Tetragonal ZrTaPtZn from first principles

ZrTaPtZn was built from ScTaPtZn (P4mm; itself made from CuZr by substitution) by replacing Sc by Zr.

How was it computed?
VASP relaxed the cell in r2SCAN, with PBE PAW potentials (Zn, Zr_sv, Ta_pv, Pt), a 500 eV cutoff, Gaussian smearing of 0.1 eV. That geometry also served for all-electron PW91 (FLEUR). A copy was also relaxed with PBEsol (GPAW).

Computing times, on virtual CPUs of a shared server
Method | k-points | One run
r2SCAN (VASP) | 12×12×6 | not given
r2SCAN (GPAW) | 12×12×6 | 2.9 min on 4 CPUs
PBEsol (GPAW) | 12×12×6 | 1.9 min on 2 CPUs
PW91 (FLEUR) | 12×12×6 | not given
LAK (VASP) | 12×12×6 | not given
One run is the wall time to compute the 4-atom cell from scratch, at fixed geometry with those k-points, plus any analysis of its bands, orbitals and charges, which differs between methods.

A machine-learned potential finds that this structure, once disturbed, distorts and gains at least 88 meV per atom. The density of states is a broadened average over interpolated bands, and can be 20% or more from the value at the Fermi level itself. The Fermi velocity is from interpolated bands, which at times puts it 10 to 20% too low.

Where are the atoms?
Tetragonal, P4mm (No. 99), with a = 3.443 Å, c = 5.869 Å
Zr 1b (1/2, 1/2, 0.751)
Zn 1a (0, 0, 0.015)
Ta 1b (1/2, 1/2, 0.251)
Pt 1a (0, 0, 0.484)

What does the calculation predict?
Method | Formation energy (eV/atom) | Volume per atom (Å³) | Density of states at E_F (states/eV per atom) | Mean Fermi velocity (10⁵ m/s)
r2SCAN | −0.370 | 17.39 | 0.85 | 4.1
PBEsol | −0.339 | 16.98 | 0.93 | 3.7
PW91 | n/a | n/a | 0.95 | 3.7

It has no band gap in r2SCAN, and the states at the Fermi level are mainly Ta d and Zr d. The machine-learned potential PET-OMAD-S has no result, as it relaxes the parent to another structure.